Crystal record: MnNiSi (Pnma)

The starting structure is Materials Project mp-20949.

VASP relaxed the atoms and the lattice in PBE, with PBE PAW potentials (Si, Mn_pv, Ni_pv), a 520 eV cutoff, Gaussian smearing of 0.1 eV and 5×8×4 k-points along the computed cell's own vectors. The spins are collinear and spin–orbit coupling is left out, so no moment has an orbital part. An atom's moment is the part within a sphere round it, so the atoms' moments needn't add up to the cell's. In a test, such moments on V to Ni lay typically 0.2 to 0.4 μB from measured ordered moments. In a test, a search of spin orders like the one below ended with antiparallel spins for three in four known antiferromagnets, and with parallel ones for seven in eight ferromagnets.

Computing times, on virtual CPUs of a shared server
Method | k-points | Work | Runs | Total CPU time
PBE (VASP) | 5×8×4 | 1 cell of 12 atoms, relaxed | 6 | 3.9 h
A total includes any relaxation, mostly from another method's geometry, and further runs for band edges, spin states, other properties or references, whose cells and meshes can differ.

The PBE formation energy is against the pure elements, each relaxed by the same method, and has no fitted corrections. In a test on known compounds, such values lay typically 0.05 eV per atom from measured enthalpies, and over 0.18 in one case of ten. It doesn't show whether the crystal is stable against other compounds.

The crystal is orthorhombic, Pnma (No. 62), with a = 5.831 Å, b = 3.554 Å, c = 6.891 Å. These and the sites are of the conventional cell, and the computed one has 12 atoms.

Element | Site | Position | Spin moment in PBE (μB)
Si | 4c | 0.2575, 1/4, 0.1296 | −0.09
Mn | 4c | 0.0320, 1/4, 0.8273 | 2.72
Ni | 4c | 0.1434, 1/4, 0.4416 | 0.18

Property | Method and value
Net spin moment of the 12-atom cell | PBE gives 11.04 μB
Formation energy | PBE gives −0.480 eV/atom
Volume | PBE gives 11.90 Å³ per atom

In PBE the state given has parallel spins, and no gap or one of under 0.1 eV. Its spins started with sizes of 4 μB on Mn and 1.5 μB on Ni. The crystal was first relaxed from a start with parallel spins, and two other patterns of signs were then tried at that geometry. The first state is the one given. The nearest other had antiparallel spins that cancel, and lay 54 meV per atom of Mn above it. An order that wasn't tried may lie lower. The relaxation kept the symmetry of the atoms and their starting spins. Any distortions of under 0.02 Å were then averaged out.

The measured saturation moment per atom is 0.8733 μB (quoted by Li et al., 2014; it includes the orbital moment), while PBE gives 0.92 μB. The measured ordered moment of Mn is 2.61 μB (Landrum et al., 1998; one of 2 reports; it includes the orbital moment).